Relaxed structures: In2Ga3As3Sb2

In In2Ga3As3Sb2, one As atom in 9 (site 1 of 3) was replaced by Ge, Sn or Te. All runs used one cell of 30 atoms, in which the atoms and the lattice relaxed.

In2Ga3As3Sb2 (Cm), relaxed in GAM (VASP):
{"group": "Cm", "cell": {"a": 14.592, "b": 4.38, "c": 10.761, "beta": 119.44}, "sites": [["As", "2a", 0.2134, 0, 0.0652], ["As", "2a", 0.3026, 0.5, 0.4383], ["As", "2a", 0.4949, 0.5, 0.2478], ["Ga", "2a", 0.1982, 0, 0.8198], ["Ga", "2a", 0.3054, 0.5, 0.2021], ["Ga", "2a", 0.3889, 0, 0.5792], ["In", "2a", 0.0087, 0, 0.006], ["In", "2a", 0.1017, 0.5, 0.3962], ["Sb", "2a", 0.0974, 0.5, 0.6627], ["Sb", "2a", 0.3889, 0, 0.8327]]}

In2Ga3As3Sb2 (Cm), relaxed in r2SCAN+D3(BJ) (our DFT code):
{"group": "Cm", "cell": {"a": 14.071, "b": 4.234, "c": 10.371, "beta": 119.54}, "sites": [["As", "2a", 0.2152, 0, 0.0678], ["As", "2a", 0.303, 0.5, 0.4376], ["As", "2a", 0.4945, 0.5, 0.2476], ["Ga", "2a", 0.198, 0, 0.8212], ["Ga", "2a", 0.3056, 0.5, 0.2017], ["Ga", "2a", 0.3873, 0, 0.5768], ["In", "2a", 0.0092, 0, 0.0049], ["In", "2a", 0.1023, 0.5, 0.3974], ["Sb", "2a", 0.097, 0.5, 0.6644], ["Sb", "2a", 0.3878, 0, 0.8306]]}

In2Ga3As3Sb2 (Cm), relaxed in HSE06 (our DFT code):
{"group": "Cm", "cell": {"a": 14.161, "b": 4.258, "c": 10.432, "beta": 119.48}, "sites": [["As", "2a", 0.2143, 0, 0.0667], ["As", "2a", 0.3026, 0.5, 0.4381], ["As", "2a", 0.4949, 0.5, 0.2477], ["Ga", "2a", 0.1981, 0, 0.8201], ["Ga", "2a", 0.3055, 0.5, 0.2017], ["Ga", "2a", 0.3879, 0, 0.5781], ["In", "2a", 0.0088, 0, 0.0047], ["In", "2a", 0.102, 0.5, 0.397], ["Sb", "2a", 0.0971, 0.5, 0.6636], ["Sb", "2a", 0.3887, 0, 0.832]]}

Ge substituting for As (site 1 of 3) in In2Ga3As3Sb2 (Cm), 1 in 9, relaxed in r2SCAN (our DFT code):
30
Lattice="7.0749 -6.31 0.0288 7.0749 6.31 0.0288 -5.1085 0 9.136" pbc="T T T"
Sb 7.784 -4.224 1.604
Sb 7.784 0.018 1.604
Ga 3.349 2.101 1.644
Sb 7.803 4.207 1.6
Ga 3.366 -2.103 1.655
Ga 10.423 0.002 1.673
Sb 3.994 -4.218 3.099
Sb 3.994 0.012 3.099
Sb 3.988 4.207 3.101
Ga 6.513 -4.169 3.942
Ga 6.513 -0.038 3.942
Ga 6.503 4.207 3.916
As -0.087 -0.001 5.145
Ge 6.98 -2.103 5.183
As 6.988 2.105 5.173
In 2.548 -4.201 5.528
In 2.548 -0.006 5.528
In 2.489 4.207 5.508
As 3.31 -2.103 6.925
As -3.739 -0.011 6.854
As 3.336 2.115 6.883
Ga 5.775 -2.103 7.292
Ga -1.309 0.01 7.306
Ga 5.766 2.093 7.334
As -0.742 -2.103 8.546
As 6.336 -0.006 8.581
As -0.739 2.109 8.552
In 1.849 -2.103 9.1
In 8.938 -0.002 9.085
In 1.863 2.105 9.057

Ge substituting for As (site 1 of 3) in In2Ga3As3Sb2 (Cm), 1 in 9, relaxed in PBEsol (our DFT code):
30
Lattice="7.0605 -6.3074 0.0285 7.0605 6.3074 0.0285 -5.0984 0 9.098" pbc="T T T"
Sb 7.762 -4.223 1.594
Sb 7.762 0.018 1.594
Ga 3.332 2.104 1.639
Sb 7.79 4.205 1.592
Ga 3.359 -2.102 1.653
Ga 10.393 -0.001 1.667
Sb 3.986 -4.219 3.087
Sb 3.986 0.014 3.087
Sb 3.988 4.205 3.087
Ga 6.497 -4.175 3.93
Ga 6.497 -0.03 3.93
Ga 6.496 4.205 3.903
As -0.083 -0.002 5.12
As 6.978 2.104 5.149
Ge 6.964 -2.102 5.156
In 2.54 -4.199 5.509
In 2.54 -0.006 5.509
In 2.484 4.205 5.481
As -3.727 -0.013 6.819
As 3.334 2.116 6.847
As 3.306 -2.102 6.897
Ga 5.758 -2.102 7.272
Ga -1.302 0.011 7.28
Ga 5.759 2.092 7.308
As -0.741 -2.102 8.509
As 6.327 -0.009 8.542
As -0.733 2.111 8.514
In 8.92 -0.007 9.042
In 1.86 2.109 9.014
In 1.835 -2.102 9.063

Ge substituting for As (site 1 of 3) in In2Ga3As3Sb2 (Cm), 1 in 9, relaxed in GAM (VASP):
30
Lattice="7.3081 -6.5385 0.0256 7.3081 6.5385 0.0256 -5.2822 0 9.4118" pbc="T T T"
Sb 8.037 -4.373 1.621
Sb 8.037 0.014 1.621
Sb 8.056 4.359 1.621
Ga 3.464 -2.179 1.722
Ga 10.755 0.002 1.735
Ga 3.446 2.177 1.71
Sb 4.111 -4.371 3.198
Sb 4.111 0.012 3.198
Sb 4.117 4.359 3.195
Ga 6.716 -4.335 4.035
Ga 6.716 -0.024 4.035
Ga 6.714 4.359 4.013
Ge 7.226 -2.179 5.324
As -0.084 -0.006 5.29
As 7.224 2.185 5.315
In 2.63 -4.353 5.705
In 2.63 -0.006 5.705
In 2.594 4.359 5.684
As 3.407 -2.179 7.122
As -3.872 -0.006 7.059
As 3.437 2.186 7.084
Ga 5.952 -2.179 7.522
Ga -1.356 0.008 7.527
Ga 5.952 2.171 7.552
As -0.764 -2.179 8.819
As -0.756 2.182 8.825
As 6.552 -0.002 8.851
In 9.237 -0.003 9.349
In 1.929 2.182 9.324
In 1.908 -2.179 9.361

Ge substituting for As (site 1 of 3) in In2Ga3As3Sb2 (Cm), 1 in 9, relaxed in r2SCAN+D3(BJ) (our DFT code):
30
Lattice="7.0409 -6.2861 0.0254 7.0409 6.2861 0.0254 -5.0882 0 9.0762" pbc="T T T"
Sb 7.744 -4.209 1.589
Ga 3.349 -2.095 1.644
Sb 7.744 0.018 1.589
Ga 3.329 2.095 1.632
Sb 7.765 4.191 1.584
Ga 10.37 0.001 1.658
Sb 3.976 -4.203 3.074
Sb 3.976 0.012 3.074
Sb 3.97 4.191 3.077
Ga 6.481 -4.156 3.914
Ga 6.481 -0.034 3.914
Ga 6.472 4.191 3.886
Ge 6.944 -2.095 5.144
As -0.089 -0.002 5.109
As 6.952 2.098 5.134
In 2.533 -4.184 5.488
In 2.533 -0.006 5.488
In 2.475 4.191 5.467
As -3.723 -0.011 6.808
As 3.318 2.106 6.834
As 3.291 -2.095 6.878
Ga 5.741 -2.095 7.243
Ga -1.306 0.01 7.258
Ga 5.735 2.085 7.283
As -0.742 -2.095 8.486
As 6.302 -0.007 8.517
As -0.739 2.102 8.492
In 1.832 -2.095 9.043
In 8.891 -0.003 9.022
In 1.85 2.099 8.997

Ge substituting for As (site 1 of 3) in In2Ga3As3Sb2 (Cm), 1 in 9, relaxed in HSE06 (our DFT code):
30
Lattice="7.0977 -6.3141 0.0175 7.0977 6.3141 0.0175 -5.1397 0 9.1684" pbc="T T T"
Sb 7.811 -4.23 1.591
Sb 7.811 0.02 1.591
Ga 3.356 2.103 1.647
Sb 7.829 4.209 1.585
Ga 3.373 -2.105 1.661
Ga 10.453 0.001 1.665
Sb 3.994 -4.221 3.112
Sb 3.994 0.012 3.112
Sb 3.989 4.209 3.11
Ga 6.529 -4.18 3.93
Ga 6.529 -0.03 3.93
Ga 6.517 4.209 3.902
Ge 7 -2.105 5.183
As -0.091 -0.005 5.156
As 7.006 2.109 5.174
In 2.545 -4.202 5.539
In 2.545 -0.007 5.539
In 2.495 4.209 5.517
As 3.302 -2.105 6.943
As -3.767 -0.009 6.882
As 3.33 2.114 6.9
Ga 5.776 -2.105 7.3
Ga -1.326 0.009 7.325
Ga 5.771 2.096 7.342
As -0.75 -2.105 8.579
As 6.35 -0.006 8.602
As -0.748 2.111 8.584
In 1.842 -2.105 9.117
In 8.952 -0.003 9.089
In 1.855 2.108 9.072

Sn substituting for As (site 1 of 3) in In2Ga3As3Sb2 (Cm), 1 in 9, relaxed in r2SCAN (our DFT code):
30
Lattice="7.1129 -6.3872 0.0139 7.1129 6.3872 0.0139 -5.1551 0 9.133" pbc="T T T"
Sb 7.804 -4.29 1.533
Sb 7.804 0.032 1.533
Sb 7.857 4.258 1.568
Ga 3.386 -2.129 1.658
Ga 10.446 0.009 1.669
Ga 3.333 2.12 1.655
Sb 3.986 -4.277 3.082
Sb 3.986 0.019 3.082
Sb 4.036 4.258 3.051
Ga 6.521 -4.351 3.852
Ga 6.521 0.093 3.852
Ga 6.551 4.258 3.88
Sn 7.019 -2.129 5.138
As -0.088 -0.036 5.138
As 7.024 2.165 5.152
In 2.558 -4.248 5.527
In 2.558 -0.01 5.527
In 2.632 4.258 5.495
As 3.273 -2.129 6.939
As -3.75 0.004 6.853
As 3.362 2.125 6.867
Ga -1.325 0.022 7.31
Ga 5.788 2.107 7.324
Ga 5.716 -2.129 7.379
As -0.782 -2.129 8.534
As 6.358 -0.002 8.587
As -0.755 2.131 8.573
In 1.866 2.159 9.038
In 1.796 -2.129 9.113
In 8.979 -0.03 9.051

Sn substituting for As (site 1 of 3) in In2Ga3As3Sb2 (Cm), 1 in 9, relaxed in PBEsol (our DFT code):
30
Lattice="7.0973 -6.3835 0.0118 7.0973 6.3835 0.0118 -5.1465 0 9.097" pbc="T T T"
Sb 7.784 -4.284 1.523
Sb 7.784 0.029 1.523
Ga 3.32 2.127 1.647
Sb 7.847 4.256 1.564
Ga 3.386 -2.128 1.651
Ga 10.417 0.001 1.659
Sb 4.036 4.256 3.039
Sb 3.975 -4.277 3.069
Sb 3.975 0.021 3.069
Ga 6.501 -4.364 3.838
Ga 6.501 0.108 3.838
Ga 6.544 4.256 3.865
Sn 6.998 -2.128 5.106
As -0.085 -0.038 5.119
As 7.012 2.166 5.131
In 2.549 -4.248 5.505
In 2.549 -0.008 5.505
In 2.624 4.256 5.468
As -3.745 0.004 6.823
As 3.353 2.124 6.835
As 3.26 -2.128 6.909
Ga -1.32 0.023 7.283
Ga 5.777 2.105 7.295
Ga 5.688 -2.128 7.355
As -0.787 -2.128 8.492
As 6.348 -0.007 8.542
As -0.749 2.135 8.53
In 8.958 -0.039 9.012
In 1.86 2.167 9
In 1.779 -2.128 9.077

Sn substituting for As (site 1 of 3) in In2Ga3As3Sb2 (Cm), 1 in 9, relaxed in GAM (VASP):
30
Lattice="7.3406 -6.6174 0.0061 7.3406 6.6174 0.0061 -5.3307 0 9.4021" pbc="T T T"
Sb 8.053 -4.431 1.55
Sb 8.053 0.02 1.55
Sb 8.1 4.412 1.576
Ga 3.481 -2.206 1.715
Ga 10.772 0 1.721
Ga 3.431 2.206 1.714
Sb 4.159 4.412 3.149
Sb 4.099 -4.431 3.17
Sb 4.099 0.02 3.17
Ga 6.714 -4.531 3.938
Ga 6.714 0.119 3.938
Ga 6.761 4.412 3.957
Sn 7.251 -2.206 5.265
As -0.088 -0.043 5.275
As 7.252 2.249 5.281
In 2.637 -4.406 5.691
In 2.637 -0.006 5.691
In 2.73 4.412 5.667
As 3.359 -2.206 7.124
As -3.889 0.009 7.058
As 3.452 2.197 7.065
Ga -1.377 0.016 7.52
Ga 5.963 2.189 7.526
Ga 5.868 -2.206 7.598
As -0.805 -2.206 8.798
As 6.565 0 8.835
As -0.775 2.206 8.829
In 9.269 -0.025 9.315
In 1.928 2.231 9.309
In 1.852 -2.206 9.371

Sn substituting for As (site 1 of 3) in In2Ga3As3Sb2 (Cm), 1 in 9, relaxed in r2SCAN+D3(BJ) (our DFT code):
30
Lattice="7.0776 -6.3532 0.0134 7.0776 6.3532 0.0134 -5.1301 0 9.0857" pbc="T T T"
Sb 7.764 -4.268 1.526
Sb 7.764 0.032 1.526
Ga 3.372 -2.118 1.648
Ga 3.315 2.11 1.645
Sb 7.821 4.235 1.563
Ga 10.393 0.008 1.658
Sb 4.018 4.235 3.033
Sb 3.968 -4.254 3.066
Sb 3.968 0.019 3.066
Ga 6.489 -4.331 3.834
Ga 6.489 0.095 3.834
Ga 6.52 4.235 3.861
Sn 6.983 -2.118 5.111
As -0.088 -0.037 5.114
As 6.989 2.155 5.127
In 2.544 -4.225 5.496
In 2.544 -0.011 5.496
In 2.619 4.235 5.463
As -3.731 0.004 6.817
As 3.347 2.113 6.83
As 3.256 -2.118 6.905
Ga 5.684 -2.118 7.341
Ga -1.318 0.023 7.272
Ga 5.76 2.095 7.286
As -0.781 -2.118 8.486
As 6.325 -0.002 8.539
As -0.752 2.12 8.526
In 8.933 -0.032 9.002
In 1.855 2.15 8.989
In 1.783 -2.118 9.068

Sn substituting for As (site 1 of 3) in In2Ga3As3Sb2 (Cm), 1 in 9, relaxed in HSE06 (our DFT code):
30
Lattice="7.1251 -6.3919 0.0054 7.1251 6.3919 0.0054 -5.1749 0 9.1637" pbc="T T T"
Sb 7.82 -4.295 1.526
Sb 7.82 0.033 1.526
Sb 7.868 4.261 1.558
Ga 3.389 -2.131 1.661
Ga 10.464 0.008 1.662
Ga 3.339 2.122 1.656
Sb 3.986 -4.278 3.095
Sb 3.986 0.017 3.095
Sb 4.035 4.261 3.059
Ga 6.533 -4.362 3.847
Ga 6.533 0.101 3.847
Ga 6.56 4.261 3.873
Sn 7.026 -2.131 5.141
As -0.091 -0.039 5.153
As 7.034 2.17 5.158
In 2.555 -4.25 5.539
In 2.555 -0.011 5.539
In 2.637 4.261 5.503
As -3.775 0.005 6.879
As 3.35 2.126 6.884
As 3.261 -2.131 6.956
Ga -1.339 0.02 7.329
Ga 5.786 2.11 7.334
Ga 5.709 -2.131 7.386
As -0.787 -2.131 8.564
As 6.363 -0.002 8.604
As -0.762 2.132 8.599
In 1.793 -2.131 9.136
In 8.982 -0.031 9.065
In 1.857 2.161 9.06

Te substituting for As (site 1 of 3) in In2Ga3As3Sb2 (Cm), 1 in 9, relaxed in r2SCAN (our DFT code) (doubtful):
30
Lattice="7.1256 -6.48 -0.0074 7.1256 6.48 -0.0074 -5.1918 0 9.1438" pbc="T T T"
Sb 7.838 -4.328 1.485
Sb 7.838 0.008 1.485
Sb 7.861 4.32 1.545
Ga 3.387 -2.16 1.624
Ga 10.485 0.015 1.632
Ga 3.36 2.145 1.64
Sb 4.032 4.32 3.004
Sb 3.97 -4.321 3.056
Sb 3.97 0.001 3.056
Ga 6.505 -4.544 3.754
Ga 6.505 0.224 3.754
Ga 6.553 4.32 3.86
Te 7.015 -2.16 5.113
As -0.098 -0.053 5.162
As 7.027 2.213 5.155
In 2.556 -4.317 5.513
In 2.556 -0.003 5.513
In 2.77 4.32 5.511
As 3.251 -2.16 6.892
As -3.824 0.019 6.886
As 3.302 2.141 6.879
Ga -1.379 0.006 7.313
Ga 5.747 2.154 7.306
Ga 5.645 -2.16 7.483
As -0.806 -2.16 8.515
As 6.347 0.013 8.542
As -0.779 2.147 8.55
In 1.778 -2.16 9.102
In 8.963 -0.031 9.085
In 1.837 2.191 9.093

Te substituting for As (site 1 of 3) in In2Ga3As3Sb2 (Cm), 1 in 9, relaxed in PBEsol (our DFT code):
30
Lattice="7.094 -6.4584 -0.0076 7.094 6.4584 -0.0076 -5.1689 0 9.1082" pbc="T T T"
Sb 7.803 -4.311 1.479
Sb 7.803 0.005 1.479
Sb 7.825 4.306 1.545
Ga 3.375 -2.153 1.614
Ga 10.443 0.015 1.624
Ga 3.349 2.138 1.631
Sb 3.949 -4.304 3.044
Sb 3.949 -0.002 3.044
Sb 4.014 4.306 2.99
Ga 6.477 -4.524 3.742
Ga 6.477 0.219 3.742
Ga 6.523 4.306 3.851
Te 6.982 -2.153 5.088
As -0.096 -0.053 5.144
As 6.998 2.206 5.136
In 2.545 -4.303 5.492
In 2.545 -0.003 5.492
In 2.752 4.306 5.486
As 3.234 -2.153 6.863
As -3.813 0.019 6.861
As 3.281 2.134 6.853
Ga -1.374 0.007 7.285
Ga 5.72 2.146 7.277
Ga 5.624 -2.153 7.45
As -0.802 -2.153 8.474
As 6.323 0.015 8.503
As -0.771 2.138 8.511
In 1.769 -2.153 9.066
In 8.923 -0.032 9.056
In 1.829 2.184 9.064

Te substituting for As (site 1 of 3) in In2Ga3As3Sb2 (Cm), 1 in 9, relaxed in GAM (VASP):
30
Lattice="7.339 -6.6746 -0.0039 7.339 6.6746 -0.0039 -5.3424 0 9.4254" pbc="T T T"
Sb 8.069 -4.46 1.518
Sb 8.069 0.01 1.518
Sb 8.086 4.45 1.57
Ga 3.476 -2.225 1.69
Ga 10.793 0.013 1.706
Ga 3.454 2.212 1.71
Sb 4.136 4.45 3.122
Sb 4.075 -4.452 3.163
Sb 4.075 0.003 3.163
Ga 6.689 -4.679 3.85
Ga 6.689 0.229 3.85
Ga 6.743 4.45 3.956
Te 7.233 -2.225 5.27
As -0.09 -0.052 5.306
As 7.249 2.277 5.302
In 2.641 -4.449 5.697
In 2.641 -0.001 5.697
In 2.849 4.45 5.7
As 3.35 -2.225 7.106
As -3.937 0.017 7.096
As 3.402 2.208 7.092
Ga -1.41 0.005 7.536
Ga 5.929 2.22 7.532
Ga 5.824 -2.225 7.711
As -0.806 -2.225 8.803
As 6.549 0.01 8.833
As -0.79 2.215 8.837
In 1.859 -2.225 9.389
In 9.251 -0.028 9.372
In 1.912 2.252 9.376

Te substituting for As (site 1 of 3) in In2Ga3As3Sb2 (Cm), 1 in 9, relaxed in r2SCAN+D3(BJ) (our DFT code):
30
Lattice="7.0892 -6.446 -0.0081 7.0892 6.446 -0.0081 -5.1662 0 9.0945" pbc="T T T"
Sb 7.798 -4.304 1.479
Sb 7.798 0.007 1.479
Sb 7.822 4.297 1.541
Ga 3.372 -2.149 1.613
Ga 10.433 0.015 1.62
Ga 3.344 2.133 1.628
Sb 3.952 -4.297 3.038
Sb 3.952 0 3.038
Sb 4.012 4.297 2.985
Ga 6.474 -4.519 3.738
Ga 6.474 0.221 3.738
Ga 6.518 4.297 3.842
Te 6.979 -2.149 5.084
As -0.099 -0.054 5.137
As 6.99 2.202 5.129
In 2.541 -4.294 5.48
In 2.541 -0.004 5.48
In 2.755 4.297 5.479
As -3.806 0.021 6.85
As 3.283 2.128 6.841
As 3.233 -2.149 6.853
Ga -1.374 0.007 7.275
Ga 5.716 2.142 7.266
Ga 5.615 -2.149 7.44
As -0.805 -2.149 8.464
As 6.314 0.014 8.49
As -0.775 2.135 8.499
In 8.914 -0.031 9.036
In 1.825 2.18 9.044
In 1.765 -2.149 9.051
